Orthorhombic TiMnO4 from first principles

The starting structure is that of MnO2 (Pnma), with half of the Mn replaced by Ti in one ordered arrangement.

How was it computed?
PBEsol: plane-wave DFT, gave the structure
HSE06: hybrid DFT, at the PBEsol geometry
CHGNet 0.3.0: machine-learned potential, relaxed for itself

Computing times, on virtual CPUs of a shared Intel Xeon (Granite Rapids) server
Method | k-points | One run
PBEsol | 12×4×7 | 2.9 min on 4 CPUs
r2SCAN | 12×4×7 | 2.5 min on 4 CPUs
HSE06 | 7×2×4 | 3.3 min on 4 CPUs
CHGNet 0.3.0 | n/a | under 1 s on 1 CPU
One run is the wall time to compute the 12-atom cell from scratch, at fixed geometry with those k-points, plus any analysis of its bands, orbitals and charges, which differs between methods.

The formation energy's elemental references include antiferromagnetic fcc Mn. Bulk TiMnO4 was computed with parallel spins. At its relaxed geometry under PBEsol, the lower of two antiparallel starts ends about 85 meV per magnetic atom lower, so the moment, gap and stability given are not the ground state's.

Where are the atoms?
data_TiMnO4
_symmetry_space_group_name_H-M 'Pmn21'
_symmetry_Int_Tables_number 31
_cell_length_a 2.901
_cell_length_b 9.182
_cell_length_c 4.748
_cell_angle_alpha 90
_cell_angle_beta 90
_cell_angle_gamma 90
loop_
_atom_site_label
_atom_site_fract_x
_atom_site_fract_y
_atom_site_fract_z
O1 0 0.0179 0.1366
O2 0 0.5118 0.3754
O3 0 0.2336 0.7889
O4 0 0.7146 0.707
Ti1 0 0.8805 0.4411
Mn1 0 0.391 0.051

Ti has 6 O at 1.92 to 1.98 Å; Mn has 6 O at 1.90 to 1.91 Å.

What does the calculation predict?
Method | Band gap (eV) | Formation energy (eV/atom) | Spin moment per atom (μB) | Volume per atom (Å³)
PBEsol | 0.93 | −2.376 | 0.50 | 10.54
HSE06 | 2.93 | n/a | 0.50 | n/a
CHGNet 0.3.0 | n/a | n/a | n/a | 11.24

In PBEsol the valence edge is mainly O p and Mn d; the conduction edge is mainly Mn d.

What is known of its stability?
At 0 K, CHGNet 0.3.0 finds it unstable, with imaginary vibration at the zone centre (down to 85i cm⁻¹).